Relaxed structures: AgCd2GaSe4

In AgCd2GaSe4, every Se atom was replaced by S or Te. Each began in the structure of AgCd2GaSe4, and the atoms and the lattice relaxed within its symmetry.

AgCd2GaSe4 (Pm), relaxed in r2SCAN (VASP):
{"group": "Pm", "cell": {"a": 6.984, "b": 4.186, "c": 7.458, "beta": 90.61}, "sites": [["Ag", "1a", 0.0085, 0, 0.9972], ["Cd", "1b", 0.5294, 0.5, 0.1455], ["Cd", "1b", 0.9855, 0.5, 0.4985], ["Ga", "1a", 0.5105, 0, 0.6674], ["Se", "1a", 0.3812, 0, 0.9653], ["Se", "1a", 0.853, 0, 0.6749], ["Se", "1b", 0.3861, 0.5, 0.506], ["Se", "1b", 0.8961, 0.5, 0.1667]]}

AgCd2GaSe4 (Pm), relaxed in PBEsol (GPAW):
{"group": "Pm", "cell": {"a": 6.912, "b": 4.17, "c": 7.372, "beta": 90.33}, "sites": [["Ag", "1a", 0.0068, 0, 0.9961], ["Cd", "1b", 0.5275, 0.5, 0.1488], ["Cd", "1b", 0.9863, 0.5, 0.4963], ["Ga", "1a", 0.5094, 0, 0.6672], ["Se", "1a", 0.3797, 0, 0.9724], ["Se", "1a", 0.859, 0, 0.6737], ["Se", "1b", 0.385, 0.5, 0.5043], ["Se", "1b", 0.8967, 0.5, 0.1627]]}

AgCd2GaSe4 (Pm), relaxed in LAK (VASP):
{"group": "Pm", "cell": {"a": 7.13, "b": 4.254, "c": 7.594, "beta": 90.65}, "sites": [["Ag", "1a", 0.0122, 0, 0.9944], ["Cd", "1b", 0.5276, 0.5, 0.1494], ["Cd", "1b", 0.9833, 0.5, 0.4959], ["Ga", "1a", 0.5125, 0, 0.6692], ["Se", "1a", 0.3856, 0, 0.9654], ["Se", "1a", 0.851, 0, 0.6711], ["Se", "1b", 0.3857, 0.5, 0.5101], ["Se", "1b", 0.8925, 0.5, 0.166]]}

AgCd2GaSe4 (Pm), relaxed in MS-PBEl (VASP):
{"group": "Pm", "cell": {"a": 7.018, "b": 4.23, "c": 7.478, "beta": 90.07}, "sites": [["Ag", "1a", 0.0038, 0, 0.9862], ["Cd", "1b", 0.5345, 0.5, 0.15], ["Cd", "1b", 0.9848, 0.5, 0.4897], ["Ga", "1a", 0.5084, 0, 0.6789], ["Se", "1a", 0.379, 0, 0.9774], ["Se", "1a", 0.8528, 0, 0.6673], ["Se", "1b", 0.3866, 0.5, 0.5146], ["Se", "1b", 0.9005, 0.5, 0.1572]]}

AgCd2GaSe4 (Pm), relaxed in LDA (SIESTA):
{"group": "Pm", "cell": {"a": 6.853, "b": 4.125, "c": 7.293, "beta": 90.35}, "sites": [["Ag", "1a", 0.0095, 0, 0.9978], ["Cd", "1b", 0.5283, 0.5, 0.1476], ["Cd", "1b", 0.9853, 0.5, 0.499], ["Ga", "1a", 0.5082, 0, 0.6641], ["Se", "1a", 0.3806, 0, 0.9722], ["Se", "1a", 0.8585, 0, 0.6765], ["Se", "1b", 0.3829, 0.5, 0.4998], ["Se", "1b", 0.8972, 0.5, 0.1644]]}

AgCd2GaS4 (Pm), relaxed in PBEsol (GPAW):
{"group": "Pm", "cell": {"a": 6.622, "b": 3.972, "c": 7.054, "beta": 90.44}, "sites": [["Ag", "1a", 0.0098, 0, 0.9947], ["Cd", "1b", 0.5279, 0.5, 0.1475], ["Cd", "1b", 0.9872, 0.5, 0.4974], ["Ga", "1a", 0.5098, 0, 0.6679], ["S", "1a", 0.3807, 0, 0.9682], ["S", "1a", 0.854, 0, 0.6735], ["S", "1b", 0.3862, 0.5, 0.5069], ["S", "1b", 0.8948, 0.5, 0.1654]]}

AgCd2GaS4 (Pm), relaxed in MS-PBEl (VASP):
{"group": "Pm", "cell": {"a": 6.725, "b": 4.012, "c": 7.208, "beta": 90.69}, "sites": [["Ag", "1a", 0.0101, 0, 0.0004], ["Cd", "1b", 0.5295, 0.5, 0.1402], ["Cd", "1b", 0.9846, 0.5, 0.5015], ["Ga", "1a", 0.512, 0, 0.6647], ["S", "1a", 0.3825, 0, 0.9577], ["S", "1a", 0.8489, 0, 0.677], ["S", "1b", 0.3888, 0.5, 0.5084], ["S", "1b", 0.8939, 0.5, 0.1715]]}

AgCd2GaS4 (Pm), relaxed in LDA (SIESTA):
{"group": "Pm", "cell": {"a": 6.546, "b": 3.928, "c": 6.973, "beta": 90.5}, "sites": [["Ag", "1a", 0.0093, 0, 0.997], ["Cd", "1b", 0.5279, 0.5, 0.145], ["Cd", "1b", 0.9881, 0.5, 0.5006], ["Ga", "1a", 0.5102, 0, 0.6658], ["S", "1a", 0.379, 0, 0.9661], ["S", "1a", 0.8543, 0, 0.6765], ["S", "1b", 0.3859, 0.5, 0.5029], ["S", "1b", 0.8957, 0.5, 0.1675]]}

AgCd2GaTe4 (Pm), relaxed in LAK (VASP):
{"group": "Pm", "cell": {"a": 7.629, "b": 4.611, "c": 8.1, "beta": 90.38}, "sites": [["Ag", "1a", 0.0099, 0, 0.995], ["Cd", "1b", 0.5293, 0.5, 0.1531], ["Cd", "1b", 0.9786, 0.5, 0.4903], ["Ga", "1a", 0.5107, 0, 0.6711], ["Te", "1a", 0.3815, 0, 0.9767], ["Te", "1a", 0.8606, 0, 0.6714], ["Te", "1b", 0.3827, 0.5, 0.5074], ["Te", "1b", 0.8971, 0.5, 0.1564]]}

AgCd2GaTe4 (Pm), relaxed in LDA (SIESTA):
{"group": "Pm", "cell": {"a": 7.274, "b": 4.429, "c": 7.729, "beta": 90.25}, "sites": [["Ag", "1a", 0.007, 0, 0.9975], ["Cd", "1b", 0.5253, 0.5, 0.152], ["Cd", "1b", 0.9844, 0.5, 0.4932], ["Ga", "1a", 0.5101, 0, 0.6663], ["Te", "1a", 0.3767, 0, 0.9815], ["Te", "1a", 0.869, 0, 0.6747], ["Te", "1b", 0.381, 0.5, 0.4999], ["Te", "1b", 0.8969, 0.5, 0.1562]]}

AgCd2GaS4 (Pm), held on the lattice of AgCd2GaSe4, relaxed in r2SCAN (VASP):
{"group": "Pm", "cell": {"a": 6.985, "b": 4.186, "c": 7.458, "beta": 90.61}, "sites": [["Ag", "1a", 0.0066, 0, 0.9991], ["Cd", "1b", 0.554, 0.5, 0.1074], ["Cd", "1b", 0.9708, 0.5, 0.5027], ["Ga", "1a", 0.5041, 0, 0.6728], ["S", "1a", 0.3913, 0, 0.9645], ["S", "1a", 0.8373, 0, 0.6714], ["S", "1b", 0.3834, 0.5, 0.5328], ["S", "1b", 0.9029, 0.5, 0.1708]]}

AgCd2GaS4 (Pm), held on the lattice of AgCd2GaSe4, relaxed in PBEsol (GPAW):
{"group": "Pm", "cell": {"a": 6.912, "b": 4.17, "c": 7.372, "beta": 90.33}, "sites": [["Ag", "1a", 0.0054, 0, 0.9986], ["Cd", "1b", 0.5441, 0.5, 0.1221], ["Cd", "1b", 0.9711, 0.5, 0.4979], ["Ga", "1a", 0.5077, 0, 0.6722], ["S", "1a", 0.3866, 0, 0.9693], ["S", "1a", 0.848, 0, 0.6722], ["S", "1b", 0.3875, 0.5, 0.5233], ["S", "1b", 0.9, 0.5, 0.1658]]}

AgCd2GaS4 (Pm), held on the lattice of AgCd2GaSe4, relaxed in MS-PBEl (VASP):
{"group": "Pm", "cell": {"a": 6.986, "b": 4.228, "c": 7.528, "beta": 90.53}, "sites": [["Ag", "1a", 0.9962, 0, 0.0054], ["Cd", "1b", 0.5641, 0.5, 0.0893], ["Cd", "1b", 0.9726, 0.5, 0.5064], ["Ga", "1a", 0.501, 0, 0.6724], ["S", "1a", 0.3943, 0, 0.9642], ["S", "1a", 0.8365, 0, 0.6707], ["S", "1b", 0.3786, 0.5, 0.5397], ["S", "1b", 0.9072, 0.5, 0.1732]]}

AgCd2GaS4 (Pm), held on the lattice of AgCd2GaSe4, relaxed in LDA (SIESTA):
{"group": "Pm", "cell": {"a": 6.852, "b": 4.124, "c": 7.295, "beta": 90.43}, "sites": [["Ag", "1a", 0.0069, 0, 0.9982], ["Cd", "1b", 0.5374, 0.5, 0.1351], ["Cd", "1b", 0.9734, 0.5, 0.496], ["Ga", "1a", 0.5107, 0, 0.6714], ["S", "1a", 0.3836, 0, 0.9691], ["S", "1a", 0.852, 0, 0.6742], ["S", "1b", 0.3883, 0.5, 0.5129], ["S", "1b", 0.8981, 0.5, 0.1644]]}
